Relaxed structures: ZrIrSn

In ZrIrSn, one Ir atom in 12 (10-fold site) was replaced by Mn, Pt or Au. All runs used one cell of 36 atoms, in which the atoms and the lattice relaxed.

ZrIrSn (P-62c), relaxed in r2SCAN+rVV10:
{"group": "P-62c", "cell": {"a": 7.325, "c": 7.368}, "sites": [["Ir", "2b", 0, 0, 0.25], ["Ir", "4f", "1/3", "2/3", 0.5387], ["Sn", "6g", 0, 0.7297, 0], ["Zr", "6h", 0.0193, 0.405, 0.25]]}

Mn substituting for Ir (10-fold site) in ZrIrSn (P-62c), 1 in 12, relaxed in r2SCAN:
36
Lattice="7.3511 0 0 -3.6755 6.3662 0 0 0 14.6991" pbc="T T T"
Sn 5.372 0.002 0.018
Sn 0.991 1.712 0.018
Sn 4.663 4.652 0.018
Ir 3.676 2.122 0.275
Ir 0 0 1.859
Zr -1.358 2.557 1.87
Zr 2.14 3.911 1.87
Zr -0.782 6.264 1.87
Ir 3.676 2.122 3.418
Sn 0.974 1.761 3.673
Sn -2.637 4.642 3.673
Sn 1.663 6.329 3.673
Mn 0 4.244 3.833
Ir 0 0 5.494
Zr 2.915 0.036 5.453
Zr 5.862 2.506 5.453
Zr 2.249 3.823 5.453
Ir 0 4.244 7.062
Sn 5.36 0.026 7.327
Sn 1.018 1.711 7.327
Sn 4.648 4.629 7.327
Ir 3.676 2.122 7.648
Ir 0 0 9.172
Zr -1.346 2.579 9.177
Zr 2.115 3.911 9.177
Zr -0.769 6.243 9.177
Ir 3.676 2.122 10.764
Sn 5.364 0.001 11.025
Sn 0.994 1.72 11.025
Sn 4.668 4.645 11.025
Ir 0 4.244 11.346
Ir 0 0 12.867
Zr 2.908 0.115 12.882
Zr 5.798 2.461 12.882
Zr 2.321 3.79 12.882
Ir 0 4.244 14.523

Mn substituting for Ir (10-fold site) in ZrIrSn (P-62c), 1 in 12, relaxed in PBEsol:
36
Lattice="7.3217 0 0 -3.6609 6.3408 0 0 0 14.4949" pbc="T T T"
Sn 5.345 0.003 0.021
Sn 0.99 1.71 0.021
Sn 4.647 4.628 0.021
Ir 3.661 2.114 0.275
Ir 0 0 1.843
Zr -1.338 2.562 1.845
Zr 2.112 3.901 1.845
Zr -0.773 6.219 1.845
Ir 3.661 2.114 3.362
Sn 0.976 1.766 3.624
Sn -2.62 4.613 3.624
Sn 1.644 6.303 3.624
Mn 0 4.227 3.794
Ir 0 0 5.409
Zr 2.903 0.045 5.381
Zr 5.831 2.492 5.381
Zr 2.248 3.804 5.381
Ir 0 4.227 6.972
Sn 5.337 0.027 7.223
Sn 1.016 1.705 7.223
Sn 4.63 4.609 7.223
Ir 3.661 2.114 7.542
Ir 0 0 9.044
Zr -1.335 2.571 9.049
Zr 2.102 3.899 9.049
Zr -0.766 6.212 9.049
Ir 3.661 2.114 10.609
Sn 5.339 0.001 10.872
Sn 0.992 1.717 10.872
Sn -2.67 4.623 10.872
Ir 0 4.227 11.179
Ir 0 0 12.692
Zr 2.896 0.123 12.702
Zr 5.767 2.447 12.702
Zr 2.32 3.771 12.702
Ir 0 4.227 14.293

Mn substituting for Ir (10-fold site) in ZrIrSn (P-62c), 1 in 12, relaxed in r2SCAN+rVV10:
36
Lattice="7.3357 0 0 -3.6679 6.3529 0 0 0 14.618" pbc="T T T"
Sn 5.36 0.003 0.019
Sn 0.99 1.71 0.019
Sn 4.653 4.641 0.019
Ir 3.668 2.118 0.273
Ir 0 0 1.85
Zr -1.353 2.555 1.862
Zr 2.132 3.904 1.862
Zr -0.779 6.247 1.862
Ir 3.668 2.118 3.403
Sn 0.972 1.759 3.653
Sn -2.631 4.631 3.653
Sn 1.658 6.316 3.653
Mn 0 4.235 3.806
Zr 2.909 0.041 5.423
Zr 5.846 2.499 5.423
Zr 2.248 3.813 5.423
Ir 0 0 5.462
Ir 0 4.235 7.022
Sn 5.349 0.026 7.286
Sn 1.016 1.708 7.286
Sn 4.639 4.619 7.286
Ir 3.668 2.118 7.599
Ir 0 0 9.122
Zr -1.341 2.576 9.125
Zr 2.108 3.903 9.125
Zr -0.767 6.227 9.125
Ir 3.668 2.118 10.705
Sn 5.352 0.001 10.965
Sn 0.993 1.717 10.965
Sn 4.659 4.635 10.965
Ir 0 4.235 11.283
Ir 0 0 12.797
Zr 2.903 0.117 12.811
Zr 5.783 2.456 12.811
Zr 2.318 3.78 12.811
Ir 0 4.235 14.446

Pt substituting for Ir (10-fold site) in ZrIrSn (P-62c), 1 in 12, relaxed in r2SCAN:
36
Lattice="7.335 0 0 -3.6675 6.3523 0 0 0 14.8781" pbc="T T T"
Ir 3.668 2.117 0.299
Ir 0 0 1.84
Zr -1.359 2.555 1.824
Zr 2.134 3.898 1.824
Zr -0.775 6.252 1.824
Ir 3.668 2.117 3.444
Sn 0.985 1.71 3.707
Sn -2.679 4.644 3.707
Sn 1.694 6.351 3.707
Pt 0 4.235 4.077
Ir 0 0 5.579
Zr 2.895 0.163 5.611
Zr 5.746 2.426 5.611
Zr 2.361 3.763 5.611
Ir 0 4.235 7.136
Sn 0.975 1.718 7.448
Sn -2.667 4.649 7.448
Sn 1.692 6.338 7.448
Ir 3.668 2.117 7.72
Ir 0 0 9.311
Zr -1.343 2.574 9.305
Zr 2.11 3.902 9.305
Zr -0.767 6.228 9.305
Ir 3.668 2.117 10.862
Sn 5.348 0 11.156
Sn 0.993 1.721 11.156
Sn -2.674 4.631 11.156
Ir 0 4.235 11.476
Ir 0 0 13.003
Zr 2.899 0.118 13.008
Zr 5.783 2.451 13.008
Zr 2.321 3.782 13.008
Ir 0 4.235 14.615
Sn 0.988 1.714 14.863
Sn -2.677 4.64 14.863
Sn 1.69 6.351 14.863

Pt substituting for Ir (10-fold site) in ZrIrSn (P-62c), 1 in 12, relaxed in PBEsol:
36
Lattice="7.3087 0 0 -3.6543 6.3295 0 0 0 14.6619" pbc="T T T"
Ir 3.654 2.11 0.298
Ir 0 0 1.815
Zr -1.346 2.553 1.797
Zr 2.116 3.888 1.797
Zr -0.77 6.218 1.797
Ir 3.654 2.11 3.39
Sn 0.983 1.711 3.652
Sn -2.664 4.622 3.652
Sn 1.681 6.325 3.652
Pt 0 4.22 4.026
Ir 0 0 5.495
Zr 2.887 0.173 5.526
Zr 5.715 2.414 5.526
Zr 2.361 3.742 5.526
Ir 0 4.22 7.03
Sn 0.975 1.716 7.339
Sn -2.656 4.627 7.339
Sn 1.681 6.316 7.339
Ir 3.654 2.11 7.615
Ir 0 0 9.175
Zr -1.329 2.572 9.169
Zr 2.091 3.893 9.169
Zr -0.762 6.194 9.169
Ir 3.654 2.11 10.703
Sn 5.324 0 10.994
Sn 0.992 1.719 10.994
Sn -2.662 4.611 10.994
Ir 0 4.22 11.312
Ir 0 0 12.815
Zr 2.89 0.13 12.819
Zr 5.751 2.438 12.819
Zr 2.322 3.762 12.819
Ir 0 4.22 14.403
Sn 0.987 1.712 14.647
Sn -2.666 4.619 14.647
Sn 1.679 6.329 14.647

Pt substituting for Ir (10-fold site) in ZrIrSn (P-62c), 1 in 12, relaxed in r2SCAN+rVV10:
36
Lattice="7.3168 0 0 -3.6584 6.3366 0 0 0 14.8041" pbc="T T T"
Ir 3.658 2.112 0.296
Ir 0 0 1.831
Zr -1.352 2.553 1.815
Zr 2.123 3.889 1.815
Zr -0.771 6.231 1.815
Ir 3.658 2.112 3.427
Sn 0.983 1.707 3.688
Sn -2.672 4.632 3.688
Sn 1.689 6.335 3.688
Pt 0 4.224 4.057
Ir 0 0 5.55
Zr 2.89 0.166 5.582
Zr 5.728 2.42 5.582
Zr 2.357 3.751 5.582
Ir 0 4.224 7.1
Sn 0.973 1.714 7.411
Sn -2.661 4.637 7.411
Sn 1.688 6.322 7.411
Ir 3.658 2.112 7.683
Ir 0 0 9.265
Zr -1.337 2.572 9.258
Zr 2.099 3.893 9.258
Zr -0.763 6.208 9.258
Ir 3.658 2.112 10.809
Sn 5.334 0 11.101
Sn 0.991 1.717 11.101
Sn -2.667 4.62 11.101
Ir 0 4.224 11.418
Ir 0 0 12.938
Zr 2.894 0.123 12.943
Zr 5.764 2.445 12.943
Zr 2.318 3.769 12.943
Ir 0 4.224 14.544
Sn 0.986 1.709 14.789
Sn -2.671 4.628 14.789
Sn 1.685 6.336 14.789

Au substituting for Ir (10-fold site) in ZrIrSn (P-62c), 1 in 12, relaxed in r2SCAN:
36
Lattice="7.3304 0 0 -3.6652 6.3483 0 0 0 14.9683" pbc="T T T"
Ir 3.665 2.116 0.311
Ir 0 0 1.824
Zr -1.37 2.538 1.799
Zr 2.152 3.893 1.799
Zr -0.782 6.265 1.799
Ir 3.665 2.116 3.48
Sn 5.385 0.021 3.714
Sn 0.991 1.675 3.714
Sn 4.62 4.653 3.714
Au 0 4.232 4.123
Ir 0 0 5.624
Zr 2.891 0.209 5.686
Zr 5.704 2.4 5.686
Zr 2.4 3.74 5.686
Ir 0 4.232 7.156
Sn 0.959 1.721 7.508
Sn -2.654 4.658 7.508
Sn 1.696 6.318 7.508
Ir 3.665 2.116 7.767
Ir 0 0 9.38
Zr -1.34 2.577 9.374
Zr 2.104 3.899 9.374
Zr -0.764 6.221 9.374
Ir 3.665 2.116 10.919
Sn 5.342 0.001 11.223
Sn 0.996 1.722 11.223
Sn 4.658 4.625 11.223
Ir 0 4.232 11.558
Ir 0 0 13.064
Zr 2.899 0.118 13.077
Zr 5.779 2.451 13.077
Zr 2.318 3.779 13.077
Ir 0 4.232 14.733
Sn 0.985 1.708 14.933
Sn -2.678 4.641 14.933
Sn 1.693 6.347 14.933

Au substituting for Ir (10-fold site) in ZrIrSn (P-62c), 1 in 12, relaxed in PBEsol:
36
Lattice="7.3046 0 0 -3.6523 6.326 0 0 0 14.7448" pbc="T T T"
Ir 3.652 2.109 0.315
Ir 0 0 1.799
Zr -1.355 2.536 1.774
Zr 2.133 3.884 1.774
Zr -0.778 6.232 1.774
Ir 3.652 2.109 3.419
Sn 5.356 0.017 3.658
Sn 0.989 1.679 3.658
Sn 4.612 4.63 3.658
Au 0 4.217 4.071
Ir 0 0 5.537
Zr 2.885 0.218 5.597
Zr 5.673 2.39 5.597
Zr 2.398 3.718 5.597
Ir 0 4.217 7.046
Sn 0.96 1.719 7.394
Sn -2.644 4.635 7.394
Sn 1.684 6.298 7.394
Ir 3.652 2.109 7.663
Ir 0 0 9.237
Zr -1.325 2.576 9.234
Zr 2.084 3.89 9.234
Zr -0.759 6.186 9.234
Ir 3.652 2.109 10.755
Sn 5.319 0.002 11.055
Sn 0.994 1.719 11.055
Sn 4.644 4.605 11.055
Ir 0 4.217 11.388
Ir 0 0 12.872
Zr 2.89 0.13 12.882
Zr 5.747 2.438 12.882
Zr 2.32 3.758 12.882
Ir 0 4.217 14.511
Sn 5.333 0 14.71
Sn 0.985 1.708 14.71
Sn -2.666 4.619 14.71

Au substituting for Ir (10-fold site) in ZrIrSn (P-62c), 1 in 12, relaxed in r2SCAN+rVV10:
36
Lattice="7.3118 0 0 -3.6559 6.3322 0 0 0 14.893" pbc="T T T"
Ir 3.656 2.111 0.309
Ir 0 0 1.816
Zr -1.362 2.536 1.791
Zr 2.14 3.884 1.791
Zr -0.778 6.244 1.791
Ir 3.656 2.111 3.462
Sn 5.37 0.019 3.695
Sn 0.988 1.672 3.695
Sn 4.61 4.641 3.695
Au 0 4.221 4.102
Ir 0 0 5.595
Zr 2.886 0.21 5.655
Zr 5.687 2.395 5.655
Zr 2.395 3.727 5.655
Ir 0 4.221 7.12
Sn 0.958 1.716 7.47
Sn -2.649 4.645 7.47
Sn 1.691 6.304 7.47
Ir 3.656 2.111 7.731
Ir 0 0 9.333
Zr -1.333 2.575 9.327
Zr 2.093 3.89 9.327
Zr -0.76 6.199 9.327
Ir 3.656 2.111 10.866
Sn 5.328 0.002 11.166
Sn 0.993 1.718 11.166
Sn 4.647 4.613 11.166
Ir 0 4.221 11.5
Ir 0 0 12.998
Zr 2.894 0.123 13.012
Zr 5.759 2.445 13.012
Zr 2.315 3.765 13.012
Ir 0 4.221 14.661
Sn 0.983 1.704 14.858
Sn -2.672 4.629 14.858
Sn 1.689 6.331 14.858
